Crystal record: Zr4MnP (P4/mcc)

The starting structure is that of Zr4CuP (P4/mcc), with Cu replaced by Mn.

Method
VASP relaxed the atoms and the lattice in PBE, with PBE PAW potentials (P, Mn_pv, Zr_sv), a 520 eV cutoff, Gaussian smearing of 0.1 eV and 5×4×2 k-points along the computed cell's own vectors. The spins are collinear and spin–orbit coupling is left out, so no moment has an orbital part. An atom's moment is the part within a sphere round it, so the atoms' moments needn't add up to the cell's. In a test, such moments on V to Ni lay typically 0.2 to 0.4 μB from measured ordered moments. In a test, a search of spin orders like the one below ended with antiparallel spins for three in four known antiferromagnets, and with parallel ones for seven in eight ferromagnets.

Computing times, on virtual CPUs of a shared Intel Xeon server
Method | k-points | Work | Runs | Total CPU time
PBE (VASP) | 5×4×2 | 1 cell of 24 atoms, relaxed | 9 | 7.4 h
A total includes any relaxation, mostly from another method's geometry, and further runs for band edges, spin states, other properties or references, whose cells and meshes can differ.

The PBE formation energy is against the pure elements, each relaxed by the same method, and has no fitted corrections. In a test on known compounds, such values lay typically 0.05 eV per atom from measured enthalpies, and over 0.18 in one case of ten. It doesn't show whether the crystal is stable against other compounds.

Results
Property | Method and value
Net spin moment of the 24-atom cell | PBE gives 0.00 μB
Formation energy | PBE gives −0.510 eV/atom
Volume | PBE gives 18.99 Å³ per atom

In PBE the state given has antiparallel spins that cancel, and no gap or one of under 0.1 eV. Its spins started with sizes of 4 μB on Mn. The cell was doubled to hold this order. The crystal was first relaxed from a start with parallel spins, and two other patterns of signs were then tried at that geometry. The lower lay 9 meV per atom of Mn below the first state, so it was relaxed in its turn and is the one given. The first had parallel spins, with a net moment of 4.71 μB for this cell. So small a difference leaves the true order open. The relaxation kept the symmetry of the atoms and their starting spins. Any distortions of under 0.02 Å were then averaged out.

Structure
The crystal is tetragonal (P4/mcc). Its 24-atom cell in JSON:
{"lattice_angstrom": [[0.0, 0.0, 5.4807], [6.4489, 0.0, 0.0], [0.0, 12.8977, 0.0]], "species": ["P", "P", "P", "P", "Mn", "Mn", "Mn", "Mn", "Zr", "Zr", "Zr", "Zr", "Zr", "Zr", "Zr", "Zr", "Zr", "Zr", "Zr", "Zr", "Zr", "Zr", "Zr", "Zr"], "fractional": [[0.75, 0.5, 0.25], [0.25, 0.5, 0.25], [0.75, 0.5, 0.75], [0.25, 0.5, 0.75], [0.25, 0.0, 0.0], [0.75, 0.0, 0.0], [0.25, 0.0, 0.5], [0.75, 0.0, 0.5], [0.5, 0.1623, 0.3332], [0.5, 0.6664, 0.4188], [0.5, 0.3336, 0.0812], [0.0, 0.8377, 0.3332], [0.5, 0.8377, 0.1668], [0.0, 0.3336, 0.4188], [0.0, 0.6664, 0.0812], [0.0, 0.1623, 0.1668], [0.5, 0.1623, 0.8332], [0.5, 0.6664, 0.9188], [0.5, 0.3336, 0.5812], [0.0, 0.8377, 0.8332], [0.5, 0.8377, 0.6668], [0.0, 0.3336, 0.9188], [0.0, 0.6664, 0.5812], [0.0, 0.1623, 0.6668]]}

Spin moments in μB, in the same order of atoms:
PBE: 0.00 0.00 0.00 0.00 1.71 1.71 −1.71 −1.71 0.15 0.10 −0.10 0.15 −0.15 0.10 −0.10 −0.15 −0.15 −0.10 0.10 −0.15 0.15 −0.10 0.10 0.15